Relaxed structures: SnO

A uniaxial stress strained SnO along [001]. Positive strain is tensile. The atoms and the rest of the lattice relaxed, so that the only stress is the imposed one.

SnO (Pmn21), -2% uniaxial strain along [001], relaxed in PBE+D3(BJ) (doubtful):
{"group": "Pmn2_1", "cell": {"a": 3.357, "b": 5.751, "c": 3.834}, "sites": [["O", "2a", 0, 0.8819, 0.719], ["Sn", "2a", 0, 0.2344, 0.531]]}

SnO (Pmn21), -1% uniaxial strain along [001], relaxed in PBE+D3(BJ) (doubtful):
{"group": "Pmn2_1", "cell": {"a": 3.352, "b": 5.734, "c": 3.873}, "sites": [["O", "2a", 0, 0.8826, 0.7208], ["Sn", "2a", 0, 0.2345, 0.5292]]}

SnO (Pmn21), +1% uniaxial strain along [001], relaxed in PBE+D3(BJ) (doubtful):
{"group": "Pmn2_1", "cell": {"a": 3.342, "b": 5.701, "c": 3.951}, "sites": [["O", "2a", 0, 0.884, 0.7244], ["Sn", "2a", 0, 0.2347, 0.5256]]}

SnO (Pmn21), +2% uniaxial strain along [001], relaxed in PBE+D3(BJ) (doubtful):
{"group": "Pmn2_1", "cell": {"a": 3.338, "b": 5.683, "c": 3.99}, "sites": [["O", "2a", 0, 0.8849, 0.7262], ["Sn", "2a", 0, 0.2349, 0.5238]]}

SnO (Pmn21), +2% uniaxial strain along [001], other dimensions held, relaxed in PBE+D3(BJ) (doubtful):
{"group": "Pmn2_1", "cell": {"a": 3.347, "b": 5.717, "c": 3.99}, "sites": [["O", "2a", 0, 0.8857, 0.7267], ["Sn", "2a", 0, 0.2334, 0.5233]]}
